Relaxed structures: In2NAs

In In2NAs, every As atom was replaced by P or Sb. Each began in the structure of In2NAs, and the atoms and the lattice relaxed within its symmetry.

In2NSb (R3m), held on the lattice of In2NAs, relaxed in PBEsol (VASP):
{"group": "R3m", "cell": {"a": 3.861, "c": 19.779}, "sites": [["In", "3a", 0, 0, 0.5208], ["In", "3a", 0, 0, 0.9758], ["N", "3a", 0, 0, 0.8698], ["Sb", "3a", 0, 0, 0.3836]]}
